Computed properties of MnCo2Pt9 (P4/mmm)

MnCo2Pt9 was modelled from MnCo2Ni9 (P4/mmm) by replacing Ni by Pt.

How was it computed?
Structure relaxed by PBEsol in our DFT code. Relaxed separately: the hybrid HSE06 (our DFT code) and the machine-learned potential PET-OMat-S.

Computing times, on virtual CPUs of a shared AMD EPYC server
Method | k-points | One run
PBEsol (our DFT code) | 8×8×3 | 73 s on 1 CPU
r2SCAN (our DFT code) | 8×8×3 | 1.7 min on 1 CPU
TM (VASP) | 8×8×3 | not given
HSE06 (our DFT code) | 8×8×3 | 2 min on 16 CPUs
HSE03 (our DFT code) | 8×8×3 | 70 s on 16 CPUs
PET-OMat-S | n/a | under 1 s on 1 CPU
PBEsol+DMFT (w2dynamics) | 10×10×4 | not given
One run is the wall time to compute the 12-atom cell from scratch, at fixed geometry with those k-points, plus any analysis of its bands, orbitals and charges, which differs between methods. DMFT's k-points and times are for primitive cells, which can have fewer atoms, and one run covers its bands and all the iterations of its loop.

The formation energy's elemental references include antiferromagnetic fcc Mn. HSE06 tends to make a metal's bands too wide and its moments too large, so a GGA is often nearer to measurement. Bulk MnCo2Pt9 was computed with parallel spins. At its relaxed geometry under PBEsol, the lower of two antiparallel starts ends within 15 meV per magnetic atom, so the true order is left open.

Where are the atoms?
data_MnCo2Pt9
_symmetry_space_group_name_H-M 'P4/mmm'
_symmetry_Int_Tables_number 123
_cell_length_a 3.842
_cell_length_b 3.842
_cell_length_c 11.565
_cell_angle_alpha 90
_cell_angle_beta 90
_cell_angle_gamma 90
loop_
_atom_site_label
_atom_site_fract_x
_atom_site_fract_y
_atom_site_fract_z
Mn1 0 0 0
Co1 0 0 0.3366
Pt1 0.5 0.5 0
Pt2 0 0.5 0.5
Pt3 0.5 0.5 0.3344
Pt4 0 0.5 0.1692

What is known of its stability?
At 0 K, PBEsol finds no imaginary vibration at the zone centre.

What does the calculation predict?
Formation energy (eV/atom): PBEsol gives −0.130, HSE06 gives −0.457, PET-OMat-S gives −0.165
Spin moment per atom (μB): PBEsol gives 0.82, HSE06 gives 0.97
Volume per atom (Å³): PBEsol gives 14.22, HSE06 gives 14.76, PET-OMat-S gives 14.81
Bulk modulus (GPa): PBEsol gives 259, PET-OMat-S gives 206

It has no band gap in PBEsol, and the states at the Fermi level are mainly Pt d and Co d. It has none in HSE06 or HSE03 either. Dynamical mean-field theory (PBEsol+DMFT in w2dynamics; U = 7.3 eV and J = 0.88 eV on Co d; U = 6 eV and J = 0.76 eV on Mn d) describes the paramagnet at 600 K. Such results depend on U and J. The paramagnet is a metal whose carriers scatter off the localised d electrons of Mn, so no mass enhancement is given. It has unscreened d moments of up to 4.0 μB.